Computed properties of ScIn3Si4O14 (C2)

ScIn3Si4O14 was built from In2Si2O7 (C2/m) by replacing 25% of the In by Sc in an ordered pattern.

Method
We optimised the atoms and lattice with plane-wave PBEsol in VASP, keeping the symmetry. We then ran the hybrid HSEsol (VASP) on the result. For comparison we relaxed it with the machine-learned potential SevenNet-l3i5.

Computing times, on virtual CPUs of a shared server
Method | k-points | One run
PBEsol (VASP) | 4×4×4 | 3.8 min on 6 CPUs
r2SCAN (VASP) | 4×4×4 | 4.9 min on 8 CPUs
HSEsol (VASP) | 2×2×2 | 5.2 min on 16 CPUs
SevenNet-l3i5 | n/a | 2.3 s on 1 CPU
One run is the wall time to compute the 22-atom cell from scratch, at fixed geometry with those k-points, plus any analysis of its bands, orbitals and charges, which differs between methods.

Structure
data_ScIn3Si4O14
_symmetry_space_group_name_H-M 'C2'
_symmetry_Int_Tables_number 5
_cell_length_a 10.276
_cell_length_b 8.619
_cell_length_c 6.602
_cell_angle_alpha 90
_cell_angle_beta 116.2
_cell_angle_gamma 90
loop_
_atom_site_label
_atom_site_fract_x
_atom_site_fract_y
_atom_site_fract_z
O1 0.108 0.342 0.3797
O2 0.39 0.3416 0.1268
O3 0.1063 0.1561 0.8644
O4 0.1092 0.6567 0.3729
O5 0.2453 0.004 0.2473
O6 0.1404 0.0035 0.5351
O7 0.1413 0.4986 0.0335
Si1 0.2962 0.5005 0.0193
Si2 0.2055 0.4994 0.4829
Sc1 0 0.1899 0.5
In1 0 0.6916 0
In2 0 0.8076 0.5
In3 0 0.3059 0

Properties
Property | Method and value
Band gap (eV) | PBEsol gives 3.18, HSEsol gives 4.96
Formation energy (eV/atom) | PBEsol gives −2.578, SevenNet-l3i5 gives −2.473
Volume per atom (Å³) | PBEsol gives 11.92, SevenNet-l3i5 gives 12.28
Bulk modulus (GPa) | SevenNet-l3i5 gives 152

In PBEsol the gap is direct in this ordered cell; the valence edge is mainly O p; the conduction edge is mainly In s and O s.

Stability
At 0 K, SevenNet-l3i5 finds no imaginary vibration at the zone centre.